Relaxed structures: LiTiO2

Films of LiTiO2 with (001) faces were cut to different thicknesses. Each has the bulk's composition, and bare surfaces. The in-plane lattice was held at the bulk's, and all atoms relaxed.

LiTiO2 (I41/amd), relaxed in r2SCAN (VASP):
{"group": "I4_1/amd", "origin": 2, "cell": {"a": 4.047, "c": 8.427}, "sites": [["Li", "4b", 0, 0.25, 0.375], ["O", "8e", 0, 0.25, 0.1246], ["Ti", "4a", 0, 0.25, 0.875]]}

The (001) surface of LiTiO2 (I41/amd), 4.2 Å film, relaxed in r2SCAN (VASP):
8
Lattice="4.0467 0 0 0 4.0467 0 0 0 15.0957" pbc="T T F"
O 0 0 6.46
Li 2.023 0 6.494
O 2.023 2.023 6.468
Ti 0 2.023 6.63
Ti 2.023 2.023 8.466
Li 0 0 8.601
O 2.023 0 8.636
O 0 2.023 8.628

The (001) surface of LiTiO2 (I41/amd), 4.2 Å film, relaxed in PBEsol (Quantum ESPRESSO):
8
Lattice="4.0282 0 0 0 4.0282 0 0 0 15.0957" pbc="T T F"
O 0 0 6.46
Li 2.014 0 6.492
O 2.014 2.014 6.473
Ti 0 2.014 6.639
Ti 2.014 2.014 8.457
Li 0 0 8.604
O 2.014 0 8.636
O 0 2.014 8.623

The (001) surface of LiTiO2 (I41/amd), 6.3 Å film, relaxed in r2SCAN (VASP):
12
Lattice="4.0467 0 0 0 4.0467 0 0 0 17.1882" pbc="T T F"
Li 2.023 0 6.442
O 0 0 6.459
O 2.023 2.023 6.467
Ti 0 2.023 6.639
Li 0 0 8.594
O 2.023 0 8.583
O 0 2.023 8.606
Ti 2.023 2.023 8.594
Ti 2.023 0 10.549
O 0 0 10.73
Li 0 2.023 10.746
O 2.023 2.023 10.721

The (001) surface of LiTiO2 (I41/amd), 6.3 Å film, relaxed in PBEsol (Quantum ESPRESSO):
12
Lattice="4.0282 0 0 0 4.0282 0 0 0 17.1882" pbc="T T F"
Li 2.014 0 6.429
O 0 0 6.464
O 2.014 2.014 6.476
Ti 0 2.014 6.662
Li 0 0 8.594
O 2.014 0 8.577
O 0 2.014 8.611
Ti 2.014 2.014 8.594
Ti 2.014 0 10.526
O 0 0 10.725
O 2.014 2.014 10.712
Li 0 2.014 10.759

The (001) surface of LiTiO2 (I41/amd), 8.4 Å film, relaxed in r2SCAN (VASP):
16
Lattice="4.0467 0 0 0 4.0467 0 0 0 19.2806" pbc="T T F"
O 0 0 6.444
Li 2.023 0 6.441
O 2.023 2.023 6.454
Ti 0 2.023 6.625
Ti 2.023 2.023 8.545
Li 0 0 8.609
O 2.023 0 8.6
O 0 2.023 8.598
O 0 0 10.683
Ti 2.023 0 10.735
Li 0 2.023 10.672
O 2.023 2.023 10.681
Ti 0 0 12.655
O 2.023 0 12.827
O 0 2.023 12.836
Li 2.023 2.023 12.84

The (001) surface of LiTiO2 (I41/amd), 8.4 Å film, relaxed in PBEsol (Quantum ESPRESSO):
16
Lattice="4.0282 0 0 0 4.0282 0 0 0 19.2806" pbc="T T F"
O 0 0 6.461
Li 2.014 0 6.455
O 2.014 2.014 6.471
Ti 0 2.014 6.653
Li 0 0 8.595
O 2.014 0 8.602
O 0 2.014 8.607
Ti 2.014 2.014 8.554
O 0 0 10.673
Ti 2.014 0 10.727
Li 0 2.014 10.686
O 2.014 2.014 10.679
Ti 0 0 12.628
O 2.014 0 12.809
O 0 2.014 12.82
Li 2.014 2.014 12.826
